Crystal record: Ge8H24N6NiO4 (P-1)

Ge8H24N6NiO4 was modelled from C8H24N6NiO4 (P-1) by replacing C by Ge.

How was it computed?
Our DFT code relaxed the cell in rVV10, with our DFT code's soft PAW datasets, plane waves to 420 eV, Gaussian smearing of 0.02 eV. That geometry also served for the hybrid HSE06+SOC (VASP).

Computing times, on virtual CPUs of a shared Intel Xeon server
Method | k-points | One run
rVV10 (our DFT code) | 3×3×2 | 2.1 min on 2 CPUs
r2SCAN+rVV10 (VASP) | 3×3×2 | not given
MN15-L (VASP) | 3×3×2 | not given
mBEEF (VASP) | 3×3×2 | not given
HSE06+SOC (VASP) | 2×2×1 | not given
HSE06 (our DFT code) | 3×3×2 | 2.6 min on 6 CPUs
PBEsol+DMFT (w2dynamics) | 6×4×4 | not given
One run is the wall time to compute the 43-atom cell from scratch, at fixed geometry with those k-points, plus any analysis of its bands, orbitals and charges, which differs between methods. Semilocal runs correct the energies, forces and stresses of HSE06 (our DFT code) for a coarse k-mesh, and a single run's time leaves them out. DMFT's k-points and times are for primitive cells, which can have fewer atoms, and one run covers its bands and all the iterations of its loop.

An atom moved by 1.3 Å as the cell relaxed, so its bonds may not be those that it was built with. The cell's proportions changed by 38% as it relaxed. The spins were started parallel, and another order may lie lower.

What does the calculation predict?
Property | rVV10 | HSE06+SOC
Band gap (eV) | 0.89 | 3.71
Formation energy (eV/atom) | −0.046 | n/a
Spin moment per atom (μB) | 0.05 | 0.05
Volume per atom (Å³) | 12.22 | n/a

In rVV10 the valence edge is mainly Ni d, N p and O p; the conduction edge is mainly Ni d. Local-orbital LDA+U in the program SIESTA disagrees on the volume per atom, giving 10.81 Å³. Dynamical mean-field theory (PBEsol+DMFT in w2dynamics; U = 8.9 eV and J = 0.93 eV on Ni d; a static U of 6 eV on N p and 8 eV on O p) describes the paramagnet at 600 K. Such results depend on U and J, and a gap is typically 0.6 eV off. The paramagnet is an insulator, whose states are 38% Ni d just below the gap and 1% just above. It has a gap of about 1.9 eV and unscreened d moments of up to 1.8 μB.

What is known of its stability?
At 0 K, rVV10 finds no imaginary vibration at the zone centre.

Where are the atoms?
data_Ge8H24N6NiO4
_symmetry_space_group_name_H-M 'P-1'
_symmetry_Int_Tables_number 2
_cell_length_a 6.366
_cell_length_b 8.872
_cell_length_c 10.083
_cell_angle_alpha 107.05
_cell_angle_beta 90.14
_cell_angle_gamma 104.45
loop_
_atom_site_label
_atom_site_fract_x
_atom_site_fract_y
_atom_site_fract_z
H1 0.2355 0.2526 0.1779
H2 0.1209 0.327 0.072
H3 0.3724 0.1108 0.8831
H4 0.0246 0.4754 0.3842
H5 0.7167 0.3564 0.1936
H6 0.6097 0.033 0.418
H7 0.0137 0.0608 0.4118
H8 0.7099 0.5661 0.0513
H9 0.0161 0.7161 0.2402
H10 0.4536 0.4713 0.3523
H11 0.3745 0.2501 0.4848
H12 0.3182 0.7101 0.3404
Ge1 0.8981 0.3197 0.2691
Ge2 0.8091 0.0725 0.3355
Ge3 0.2195 0.2958 0.808
Ge4 0.4772 0.3448 0.6344
N1 0.089 0.2493 0.1314
N2 0.2154 0.0927 0.8416
N3 0.2663 0.9659 0.096
O1 0.3066 0.8281 0.0656
O2 0.3937 0.084 0.1874
Ni1 0 0 0